Relaxed structures: Fe3CoPdMn

Hydrostatic pressure was applied to Fe3CoPdMn. The atoms and the lattice relaxed at each pressure.

Fe3CoPdMn (P3m1), spin-polarized, relaxed in r2SCAN:
{"group": "P3m1", "cell": {"a": 4.132, "c": 5.178}, "sites": [["Co", "1a", 0, 0, 0.6913], ["Fe", "1a", 0, 0, 0.147], ["Fe", "1b", "1/3", "2/3", 0.0041], ["Fe", "1c", "2/3", "1/3", 0.8304], ["Mn", "1c", "2/3", "1/3", 0.3226], ["Pd", "1b", "1/3", "2/3", 0.5046]]}

Fe3CoPdMn (P3m1), spin-polarized, relaxed in HSE06:
{"group": "P3m1", "cell": {"a": 4.196, "c": 5.334}, "sites": [["Co", "1a", 0, 0, 0.6809], ["Fe", "1a", 0, 0, 0.1372], ["Fe", "1b", "1/3", "2/3", 0.0092], ["Fe", "1c", "2/3", "1/3", 0.8363], ["Mn", "1c", "2/3", "1/3", 0.3264], ["Pd", "1b", "1/3", "2/3", 0.51]]}

Fe3CoPdMn (P3m1), at 5 GPa, spin-polarized, relaxed in r2SCAN:
{"group": "P3m1", "cell": {"a": 4.096, "c": 5.109}, "sites": [["Co", "1a", 0, 0, 0.6904], ["Fe", "1a", 0, 0, 0.1503], ["Fe", "1b", "1/3", "2/3", 0.0039], ["Fe", "1c", "2/3", "1/3", 0.8295], ["Mn", "1c", "2/3", "1/3", 0.3219], ["Pd", "1b", "1/3", "2/3", 0.504]]}

Fe3CoPdMn (P3m1), at 5 GPa, spin-polarized, relaxed in PBEsol:
{"group": "P3m1", "cell": {"a": 3.998, "c": 5.002}, "sites": [["Co", "1a", 0, 0, 0.7031], ["Fe", "1a", 0, 0, 0.1677], ["Fe", "1b", "1/3", "2/3", 0.9982], ["Fe", "1c", "2/3", "1/3", 0.8234], ["Mn", "1c", "2/3", "1/3", 0.3126], ["Pd", "1b", "1/3", "2/3", 0.495]]}

Fe3CoPdMn (P3m1), at 5 GPa, spin-polarized, relaxed in HSE06:
{"group": "P3m1", "cell": {"a": 4.137, "c": 5.26}, "sites": [["Co", "1a", 0, 0, 0.6823], ["Fe", "1a", 0, 0, 0.1432], ["Fe", "1b", "1/3", "2/3", 0.0071], ["Fe", "1c", "2/3", "1/3", 0.8339], ["Mn", "1c", "2/3", "1/3", 0.3244], ["Pd", "1b", "1/3", "2/3", 0.5092]]}

Fe3CoPdMn (P3m1), at 10 GPa, spin-polarized, relaxed in r2SCAN:
{"group": "P3m1", "cell": {"a": 4.063, "c": 5.052}, "sites": [["Co", "1a", 0, 0, 0.6899], ["Fe", "1a", 0, 0, 0.1531], ["Fe", "1b", "1/3", "2/3", 0.0036], ["Fe", "1c", "2/3", "1/3", 0.8288], ["Mn", "1c", "2/3", "1/3", 0.3213], ["Pd", "1b", "1/3", "2/3", 0.5034]]}

Fe3CoPdMn (P3m1), at 10 GPa, spin-polarized, relaxed in PBEsol:
{"group": "P3m1", "cell": {"a": 3.962, "c": 4.95}, "sites": [["Co", "1a", 0, 0, 0.7057], ["Fe", "1a", 0, 0, 0.1717], ["Fe", "1b", "1/3", "2/3", 0.9972], ["Fe", "1c", "2/3", "1/3", 0.8215], ["Mn", "1c", "2/3", "1/3", 0.3099], ["Pd", "1b", "1/3", "2/3", 0.494]]}

Fe3CoPdMn (P3m1), at 10 GPa, spin-polarized, relaxed in HSE06:
{"group": "P3m1", "cell": {"a": 4.093, "c": 5.202}, "sites": [["Co", "1a", 0, 0, 0.6829], ["Fe", "1a", 0, 0, 0.1463], ["Fe", "1b", "1/3", "2/3", 0.0065], ["Fe", "1c", "2/3", "1/3", 0.8325], ["Mn", "1c", "2/3", "1/3", 0.3233], ["Pd", "1b", "1/3", "2/3", 0.5085]]}

Fe3CoPdMn (P3m1), at 20 GPa, spin-polarized, relaxed in r2SCAN:
{"group": "P3m1", "cell": {"a": 4.007, "c": 4.972}, "sites": [["Co", "1a", 0, 0, 0.6892], ["Fe", "1a", 0, 0, 0.1561], ["Fe", "1b", "1/3", "2/3", 0.0032], ["Fe", "1c", "2/3", "1/3", 0.8281], ["Mn", "1c", "2/3", "1/3", 0.3207], ["Pd", "1b", "1/3", "2/3", 0.5027]]}

Fe3CoPdMn (P3m1), at 20 GPa, spin-polarized, relaxed in PBEsol:
{"group": "P3m1", "cell": {"a": 3.909, "c": 4.873}, "sites": [["Co", "1a", 0, 0, 0.7076], ["Fe", "1a", 0, 0, 0.176], ["Fe", "1b", "1/3", "2/3", 0.9962], ["Fe", "1c", "2/3", "1/3", 0.8197], ["Mn", "1c", "2/3", "1/3", 0.3061], ["Pd", "1b", "1/3", "2/3", 0.4942]]}

Fe3CoPdMn (P3m1), at 20 GPa, spin-polarized, relaxed in HSE06:
{"group": "P3m1", "cell": {"a": 4.031, "c": 5.102}, "sites": [["Co", "1a", 0, 0, 0.6831], ["Fe", "1a", 0, 0, 0.1496], ["Fe", "1b", "1/3", "2/3", 0.0068], ["Fe", "1c", "2/3", "1/3", 0.831], ["Mn", "1c", "2/3", "1/3", 0.3219], ["Pd", "1b", "1/3", "2/3", 0.5077]]}
